Relaxed structures: YSc2AlN4

In YSc2AlN4, a fraction x of the Sc atoms was replaced by In. Every composition used one cell of 16 atoms with 4 of these sites, and the atoms and the lattice relaxed.

YIn2AlN4 (Cm), relaxed in PBEsol (VASP):
{"group": "Cm", "cell": {"a": 5.622, "b": 3.246, "c": 10.638, "beta": 100.15}, "sites": [["Al", "2a", 0.499, 0.5, 0.9972], ["In", "2a", 0.0001, 0.5, 0.5004], ["In", "2a", 0.253, 0, 0.7593], ["N", "2a", 0.1243, 0, 0.3729], ["N", "2a", 0.1318, 0.5, 0.8952], ["N", "2a", 0.3682, 0, 0.1046], ["N", "2a", 0.3771, 0.5, 0.6314], ["Y", "2a", 0.2463, 0.5, 0.2389]]}
